Crystal record: GaAlSb2 (Ima2)

GaAlSb2 was derived from GaAlAs2 (P-4m2; itself made from GaAs by substitution) by replacing As by Sb, then rearranging the Al and Ga atoms into a pattern of space group Ima2.

Structure relaxed by PBEsol in the program VASP. Also run on that structure: the hybrid HSE06@PBE (GPAW). Relaxed separately: the machine-learned potential MACE-MPA-0.

Computing times, on virtual CPUs of a shared server
Method | k-points | One run
PBEsol (VASP) | 4×4×4 | not given
HSE06@PBE (GPAW) | 2×2×2 | 5.5 min on 4 CPUs
MACE-MPA-0 | n/a | under 1 s on 1 CPU
One run is the wall time to compute the 16-atom cell from scratch, at fixed geometry with those k-points, plus any analysis of its bands, orbitals and charges, which differs between methods.

data_GaAlSb2
_symmetry_space_group_name_H-M 'Ima2'
_symmetry_Int_Tables_number 46
_cell_length_a 8.685
_cell_length_b 8.685
_cell_length_c 12.283
_cell_angle_alpha 90
_cell_angle_beta 90
_cell_angle_gamma 90
loop_
_atom_site_label
_atom_site_fract_x
_atom_site_fract_y
_atom_site_fract_z
Al1 0.25 0.2495 0.25
Al2 0 0 0.0001
Ga1 0 0 0.4999
Ga2 0.25 0.7498 0.25
Sb1 0.75 0.0011 0.1254
Sb2 0.5009 0.2492 0.375
Sb3 0.25 0.5007 0.1245

Al has 4 Sb at 2.66 to 2.67 Å; Ga has 4 Sb at 2.65 to 2.66 Å.

Property | Method and value
Band gap (eV) | PBEsol gives 0.35, HSE06@PBE gives 1.04
Formation energy (eV/atom) | PBEsol gives −0.111, MACE-MPA-0 gives −0.168
Volume per atom (Å³) | PBEsol gives 28.95, MACE-MPA-0 gives 29.85
Bulk modulus (GPa) | MACE-MPA-0 gives 52
Harmonic-mean electron mass (m_e) | PBEsol gives 0.036
Harmonic-mean hole mass (m_e) | PBEsol gives 0.08

In PBEsol the gap is direct in this ordered cell; the valence edge is mainly Sb p; the conduction edge is mainly Ga s and Sb s.

At 0 K, MACE-MPA-0 finds no imaginary vibration at the zone centre.